Cd3SnS2Se2 (P3m1)

This crystal was modelled from Cd3ZnS2Se2 (P3m1; itself made from CdS by substitution) by replacing Zn by Sn.

PBE: plane-wave DFT (GPAW), gave the structure
HSE06: hybrid DFT (VASP), at the PBE geometry
MACE-MPA-0: machine-learned potential, relaxed for itself
SCAN: meta-GGA DFT (GPAW), at the PBE geometry

Computing times, on virtual CPUs of a shared server
Method | k-points | One run
PBE (GPAW) | 7×7×2 | 2.1 min on 2 CPUs
SCAN (GPAW) | 7×7×2 | 4.1 min on 2 CPUs
HSE06 (VASP) | 4×4×1 | not given
MACE-MPA-0 | n/a | under 1 s on 1 CPU
One run is the wall time to compute the 8-atom cell from scratch, at fixed geometry with those k-points, plus any analysis of its bands, orbitals and charges, which differs between methods.

A machine-learned potential finds that this structure, once disturbed, distorts and gains at least 39 meV per atom. The HSE06 k-mesh misses a band edge, which was reached by a step of 0.16 eV along the PBE bands. The formation energy's elemental references include the S8 molecule.

The crystal is trigonal, P3m1 (No. 156), with a = 4.272 Å, c = 14.949 Å. Its sites are S 1c (2/3, 1/3, 0.5470), 1b (1/3, 2/3, 0.3242); Sn 1b (1/3, 2/3, 0.9972); Se 1b (1/3, 2/3, 0.7857), 1c (2/3, 1/3, 0.0932); Cd 1c (2/3, 1/3, 0.7215), 1c (2/3, 1/3, 0.2773), 1b (1/3, 2/3, 0.4999). Sn has 4 Se at 2.85 to 3.16 Å.

Band gap (eV): PBE gives 0.85, HSE06 gives 1.57, SCAN gives 1.11
Formation energy (eV/atom): PBE gives −0.518, MACE-MPA-0 gives −0.526
Volume per atom (Å³): PBE gives 29.53, MACE-MPA-0 gives 29.77
Harmonic-mean electron mass (m_e): SCAN gives 0.241
Highest TO phonon at Γ (cm⁻¹): PBE gives 254, MACE-MPA-0 gives 252

In PBE the valence edge is mainly Se p.

At 0 K, PBE finds a vibration that is very soft or unstable.